Relaxed structures: MgTa2O6

In MgTa2O6, one Mg atom in 4 was replaced by Na or Au. All runs used one cell of 36 atoms, in which the atoms and the lattice relaxed.

Na substituting for Mg in MgTa2O6 (P42/mnm), 1 in 4, relaxed in r2SCAN:
{"group": "Immm", "cell": {"a": 6.722, "b": 6.73, "c": 18.496}, "sites": [["Mg", "2c", 0, 0, 0.5], ["Mg", "4j", 0, 0.5, 0.2495], ["Na", "2a", 0, 0, 0], ["O", "4g", 0, 0.3178, 0], ["O", "4h", 0, 0.3125, 0.5], ["O", "8l", 0, 0.2952, 0.3376], ["O", "8l", 0, 0.297, 0.1621], ["O", "8m", 0.1893, 0, 0.252], ["O", "8m", 0.2028, 0, 0.4124], ["O", "8m", 0.2116, 0, 0.0962], ["Ta", "4i", 0, 0, 0.1667], ["Ta", "4i", 0, 0, 0.3339], ["Ta", "4j", 0, 0.5, 0.0826], ["Ta", "4j", 0, 0.5, 0.4158]]}

Na substituting for Mg in MgTa2O6 (P42/mnm), 1 in 4, relaxed in PBEsol:
{"group": "Immm", "cell": {"a": 6.727, "b": 6.734, "c": 18.472}, "sites": [["Mg", "2c", 0, 0, 0.5], ["Mg", "4j", 0, 0.5, 0.2495], ["Na", "2a", 0, 0, 0], ["O", "4g", 0, 0.3175, 0], ["O", "4h", 0, 0.3124, 0.5], ["O", "8l", 0, 0.2948, 0.3379], ["O", "8l", 0, 0.2967, 0.1619], ["O", "8m", 0.1895, 0, 0.2522], ["O", "8m", 0.2032, 0, 0.4123], ["O", "8m", 0.2121, 0, 0.0966], ["Ta", "4i", 0, 0, 0.167], ["Ta", "4i", 0, 0, 0.334], ["Ta", "4j", 0, 0.5, 0.0826], ["Ta", "4j", 0, 0.5, 0.4159]]}

Na substituting for Mg in MgTa2O6 (P42/mnm), 1 in 4, relaxed in r2SCAN+D3(BJ):
{"group": "Immm", "cell": {"a": 6.703, "b": 6.71, "c": 18.459}, "sites": [["Mg", "2c", 0, 0, 0.5], ["Mg", "4j", 0, 0.5, 0.2495], ["Na", "2a", 0, 0, 0], ["O", "4g", 0, 0.3172, 0], ["O", "4h", 0, 0.3119, 0.5], ["O", "8l", 0, 0.2955, 0.3374], ["O", "8l", 0, 0.2972, 0.1624], ["O", "8m", 0.1899, 0, 0.252], ["O", "8m", 0.2026, 0, 0.4126], ["O", "8m", 0.2113, 0, 0.0958], ["Ta", "4i", 0, 0, 0.1667], ["Ta", "4i", 0, 0, 0.3338], ["Ta", "4j", 0, 0.5, 0.0826], ["Ta", "4j", 0, 0.5, 0.4159]]}

Au substituting for Mg in MgTa2O6 (P42/mnm), 1 in 4, spin-polarized, relaxed in r2SCAN:
{"group": "C2/m", "cell": {"a": 19.697, "b": 6.696, "c": 6.757, "beta": 109.29}, "sites": [["Au", "2a", 0, 0, 0], ["Mg", "2d", 0, 0.5, 0.5], ["Mg", "4i", 0.2488, 0, 0.7519], ["O", "4g", 0, 0.3163, 0], ["O", "4h", 0, 0.1872, 0.5], ["O", "4i", 0.0861, 0.5, 0.7924], ["O", "4i", 0.0884, 0.5, 0.3874], ["O", "4i", 0.0929, 0, 0.896], ["O", "4i", 0.1048, 0, 0.3358], ["O", "4i", 0.2468, 0.5, 0.5569], ["O", "4i", 0.2482, 0.5, 0.9339], ["O", "8j", 0.1621, 0.298, 0.1612], ["O", "8j", 0.1624, 0.2049, 0.6782], ["Ta", "4i", 0.0843, 0, 0.5944], ["Ta", "4i", 0.0861, 0.5, 0.0886], ["Ta", "4i", 0.164, 0.5, 0.6691], ["Ta", "4i", 0.1705, 0, 0.1782]]}

Au substituting for Mg in MgTa2O6 (P42/mnm), 1 in 4, spin-polarized, relaxed in PBEsol:
{"group": "C2/m", "cell": {"a": 19.628, "b": 6.695, "c": 6.763, "beta": 109.28}, "sites": [["Au", "2a", 0, 0, 0], ["Mg", "2d", 0, 0.5, 0.5], ["Mg", "4i", 0.2488, 0, 0.7523], ["O", "4g", 0, 0.3154, 0], ["O", "4h", 0, 0.1876, 0.5], ["O", "4i", 0.0859, 0.5, 0.7928], ["O", "4i", 0.0889, 0.5, 0.3876], ["O", "4i", 0.0911, 0, 0.8971], ["O", "4i", 0.1052, 0, 0.3387], ["O", "4i", 0.2469, 0.5, 0.5565], ["O", "4i", 0.2486, 0.5, 0.9338], ["O", "8j", 0.1621, 0.2975, 0.1608], ["O", "8j", 0.1621, 0.205, 0.681], ["Ta", "4i", 0.0841, 0, 0.5957], ["Ta", "4i", 0.086, 0.5, 0.0877], ["Ta", "4i", 0.164, 0.5, 0.6689], ["Ta", "4i", 0.1701, 0, 0.1781]]}

Au substituting for Mg in MgTa2O6 (P42/mnm), 1 in 4, spin-polarized, relaxed in r2SCAN+D3(BJ):
{"group": "C2/m", "cell": {"a": 19.662, "b": 6.677, "c": 6.737, "beta": 109.28}, "sites": [["Au", "2a", 0, 0, 0], ["Mg", "2d", 0, 0.5, 0.5], ["Mg", "4i", 0.2488, 0, 0.7518], ["O", "4g", 0, 0.3159, 0], ["O", "4h", 0, 0.1877, 0.5], ["O", "4i", 0.0857, 0.5, 0.7917], ["O", "4i", 0.0881, 0.5, 0.3872], ["O", "4i", 0.0928, 0, 0.896], ["O", "4i", 0.1047, 0, 0.3353], ["O", "4i", 0.2467, 0.5, 0.5561], ["O", "4i", 0.2481, 0.5, 0.9344], ["O", "8j", 0.1623, 0.2982, 0.1612], ["O", "8j", 0.1626, 0.2047, 0.6785], ["Ta", "4i", 0.0843, 0, 0.5942], ["Ta", "4i", 0.0861, 0.5, 0.0884], ["Ta", "4i", 0.1639, 0.5, 0.6688], ["Ta", "4i", 0.1707, 0, 0.178]]}
